Crystal record: Pb3SrTa2O9 (P63/m)

Pb3SrTa2O9 was derived from Ba3SrTa2O9 (P63/m) by replacing Ba by Pb.

How was it computed?
We optimised the atoms and lattice with plane-wave HSE06 in our DFT code, keeping the symmetry. For comparison we relaxed it with r2SCAN (our DFT code), the machine-learned potential SevenNet-0 and r2SCAN+rVV10 (our DFT code).

Computing times, on virtual CPUs of a shared AMD EPYC server
Method | k-points | One run
HSE06 (our DFT code) | 3×3×1 | 2 min on 2 CPUs
r2SCAN (our DFT code) | 4×4×1 | 63 s on 2 CPUs
r2SCAN+rVV10 (our DFT code) | 4×4×1 | 45 s on 2 CPUs
TASK (VASP) | 4×4×1 | not given
M05 (VASP) | 2×2×1 | not given
SevenNet-0 | n/a | under 1 s on 1 CPU
One run is the wall time to compute the 30-atom cell from scratch, at fixed geometry with those k-points, plus any analysis of its bands, orbitals and charges, which differs between methods. Semilocal runs correct the energies, forces and stresses of HSE06 (our DFT code) for a coarse k-mesh, and a single run's time leaves them out.

Spin-orbit coupling is left out of the properties listed below, though the crystal holds Pb. The HSE06 k-mesh is coarse, which can put its gap about 0.05 eV off.

Where are the atoms?
{"space_group": "P63/m (No. 176)", "abc_angstrom": [5.931, 5.931, 15.782], "angles": [90, 90, 120], "sites": [["O", "6h", 0.4492, 0.0446, 0.25], ["O", "12i", 0.3537, 0.2662, 0.1025], ["Sr", "2b", 0, 0, 0], ["Pb", "2a", 0, 0, 0.25], ["Pb", "4f", 0.3333, 0.6667, 0.1382], ["Ta", "4f", 0.6667, 0.3333, 0.1537]]}

Sr has 6 O at 2.49 Å; Ta has 6 O at 1.88 to 2.17 Å.

What is known of its stability?
At 0 K, HSE06 finds a vibration that is very soft or unstable.

What does the calculation predict?
Band gap (eV): HSE06 gives 3.66, r2SCAN gives 3.01, r2SCAN+rVV10 gives 2.99
Formation energy (eV/atom): HSE06 gives −2.209, r2SCAN gives −2.392, SevenNet-0 gives −2.248, r2SCAN+rVV10 gives −2.429
Volume per atom (Å³): HSE06 gives 16.03, r2SCAN gives 15.98, SevenNet-0 gives 16.55, r2SCAN+rVV10 gives 15.76
Bulk modulus (GPa): SevenNet-0 gives 82
Harmonic-mean electron mass (m_e): r2SCAN gives 2.780, r2SCAN+rVV10 gives 2.837
Harmonic-mean hole mass (m_e): r2SCAN gives 1.04, r2SCAN+rVV10 gives 1.02
Shear modulus (GPa): SevenNet-0 gives 22

In HSE06 the gap is indirect.